Relaxed structures: AgCd2AlTe4

One point defect at a time was put into AgCd2AlTe4: Te-on-Cd antisite; Te vacancy (next to 2 Al and 2 Cd); Al interstitial. The perfect cell has 32 atoms. Its lattice was held, and the atoms relaxed.

A neutral Te-on-Cd antisite in AgCd2AlTe4 (Pmm2), 32-atom cell, relaxed in r2SCAN:
32
Lattice="0 9.0949 6.4553 0 -9.0949 6.4553 9.0522 0 6.4553" pbc="T T T"
Te 0 -0.044 1.619
Ag 2.268 -0.098 3.243
Te 2.272 -2.413 4.828
Te 2.179 2.297 4.764
Te 0 7.487 5.727
Cd 4.489 2.189 6.375
Cd 0 -2.223 6.471
Cd 0 -6.792 6.595
Cd 4.495 -2.39 6.612
Cd 0 2.384 6.635
Te 4.633 -0.022 7.999
Te 0 0.021 8.055
Te 4.603 -4.7 8.313
Te 4.449 4.395 8.313
Te 0 4.68 8.333
Te 0 -4.494 8.35
Ag 2.335 0.19 9.442
Ag 6.785 -0.098 9.699
Al 2.322 -4.603 9.841
Al 6.73 4.491 9.841
Al 6.891 -4.612 9.885
Al 2.161 4.483 9.885
Te 2.653 -2.291 10.954
Te 6.399 6.804 10.954
Te 6.873 2.297 11.22
Te 6.827 -6.794 11.276
Te 6.78 -2.413 11.283
Te 2.225 2.301 11.276
Cd 4.563 2.189 12.83
Cd 4.557 -2.39 13.067
Te 4.419 -0.022 14.454
Ag 6.717 0.19 15.897

A neutral Te-on-Cd antisite in AgCd2AlTe4 (Pmm2), 32-atom cell, relaxed in PBEsol:
32
Lattice="0 8.979 6.382 0 -8.979 6.382 8.9913 0 6.382" pbc="T T T"
Te 0 -0.072 1.623
Ag 2.247 -0.095 3.188
Te 2.147 2.227 4.716
Te 2.271 -2.348 4.778
Te 0 7.374 5.631
Cd 4.459 2.167 6.281
Cd 0 -2.185 6.382
Cd 0 -6.717 6.537
Cd 4.468 -2.365 6.556
Cd 0 2.38 6.581
Te 4.596 -0.009 7.931
Te 0 0.027 7.99
Te 4.575 -4.656 8.212
Te 0 -4.426 8.236
Te 4.416 4.323 8.212
Te 0 4.693 8.202
Ag 2.316 0.17 9.34
Ag 6.745 -0.095 9.57
Al 2.305 -4.551 9.729
Al 6.687 4.428 9.729
Al 6.854 -4.552 9.772
Al 2.137 4.427 9.772
Te 2.658 -2.229 10.825
Te 6.334 6.75 10.825
Te 6.793 -6.743 11.149
Te 2.198 2.236 11.149
Te 6.844 2.227 11.098
Te 6.72 -2.348 11.16
Cd 4.532 2.167 12.663
Cd 4.524 -2.365 12.938
Te 4.396 -0.009 14.313
Ag 6.675 0.17 15.722

A neutral Te vacancy (next to 2 Al and 2 Cd) in AgCd2AlTe4 (Pmm2), 32-atom cell, relaxed in r2SCAN:
{"group": "Fmm2", "cell": {"a": 18.104, "b": 18.19, "c": 12.911}, "sites": [["Ag", "16e", 0.1186, 0.2405, 0.4835], ["Al", "8d", 0.1221, 0, 0.5097], ["Al", "8d", 0.1575, 0, 0.0357], ["Cd", "8c", 0, 0.0772, 0.7779], ["Cd", "8c", 0, 0.1355, 0.2554], ["Cd", "16e", 0.2442, 0.1321, 0.7415], ["Te", "4a", 0, 0, 0.3837], ["Te", "8b", 0.25, 0.25, 0.3748], ["Te", "8c", 0, 0.2302, 0.8583], ["Te", "8d", 0.2439, 0, 0.3853], ["Te", "16e", 0.1162, 0.1195, 0.6192], ["Te", "16e", 0.125, 0.1245, 0.1138]]}

A neutral Te vacancy (next to 2 Al and 2 Cd) in AgCd2AlTe4 (Pmm2), 32-atom cell, relaxed in PBEsol:
{"group": "Fmm2", "cell": {"a": 17.958, "b": 17.983, "c": 12.764}, "sites": [["Ag", "16e", 0.2428, 0.1197, 0.0154], ["Al", "8c", 0, 0.1223, 0.9901], ["Al", "8c", 0, 0.1554, 0.4669], ["Cd", "8d", 0.0779, 0, 0.7229], ["Cd", "8d", 0.1352, 0, 0.2448], ["Cd", "16e", 0.1312, 0.2445, 0.7588], ["Te", "4a", 0, 0, 0.1176], ["Te", "8b", 0.25, 0.25, 0.1242], ["Te", "8c", 0, 0.2439, 0.1172], ["Te", "8d", 0.2301, 0, 0.6389], ["Te", "16e", 0.1217, 0.1155, 0.8804], ["Te", "16e", 0.1268, 0.1247, 0.3859]]}

A neutral Al interstitial in AgCd2AlTe4 (Pmm2), 32-atom cell, relaxed in r2SCAN:
33
Lattice="0 9.0949 6.4553 0 -9.0949 6.4553 9.0522 0 6.4553" pbc="T T T"
Ag 2.214 0.138 3.133
Te 2.238 2.484 4.701
Te 2.331 -2.174 4.753
Cd 4.748 -2.205 6.265
Cd 0.214 -6.591 6.377
Cd 4.449 2.504 6.377
Cd 0.167 -2.079 6.549
Cd 0.095 2.393 6.573
Te 4.702 0.093 7.95
Te 9.014 0.093 7.95
Te 0.114 0.145 8.15
Te 0.316 -4.401 8.237
Al 6.858 1.811 8.165
Te 4.347 4.694 8.237
Te 4.669 -4.368 8.296
Al 6.858 4.175 9.365
Ag 2.449 0.138 9.588
Al 6.858 -4.513 9.849
Al 2.433 -4.371 9.803
Al 2.23 4.724 9.803
Ag 6.858 -0.122 9.986
Te 6.858 6.507 10.944
Te 6.858 -6.74 11.23
Te 2.332 -2.174 11.208
Te 2.426 2.484 11.157
Te 6.858 -2.427 11.432
Te 6.858 2.339 11.363
Cd 8.968 6.89 12.72
Cd 4.496 -2.079 13.004
Cd 4.568 2.393 13.028
Te 4.549 0.145 14.605
Te 9.046 4.727 14.751
Ag 6.858 -0.083 16.108

A neutral Al interstitial in AgCd2AlTe4 (Pmm2), 32-atom cell, relaxed in PBEsol:
33
Lattice="0 8.979 6.382 0 -8.979 6.382 8.9913 0 6.382" pbc="T T T"
Ag 2.22 0.121 3.087
Te 2.208 2.411 4.643
Te 2.311 -2.117 4.712
Cd 4.699 -2.181 6.208
Cd 0.244 -6.537 6.316
Cd 4.388 2.442 6.316
Cd 0.143 -2.059 6.465
Cd 0.085 2.359 6.495
Te 4.642 0.072 7.891
Te 8.981 0.072 7.891
Al 6.812 1.866 7.99
Te 0.287 -4.351 8.141
Te 0.096 0.136 8.079
Te 4.345 4.628 8.141
Te 4.627 -4.318 8.186
Te 0.004 4.661 8.186
Al 6.812 4.163 9.313
Ag 2.412 0.121 9.469
Al 6.812 -4.466 9.738
Al 2.412 -4.315 9.698
Al 2.22 4.664 9.698
Ag 6.812 -0.103 9.764
Te 6.812 6.478 10.832
Te 2.424 2.411 11.025
Te 6.812 -6.688 11.141
Te 2.321 -2.117 11.094
Te 6.812 2.277 11.23
Te 6.812 -2.341 11.268
Cd 8.924 6.798 12.59
Cd 4.489 -2.059 12.847
Cd 4.547 2.359 12.877
Te 4.536 0.136 14.461
Ag 6.812 -0.037 15.941
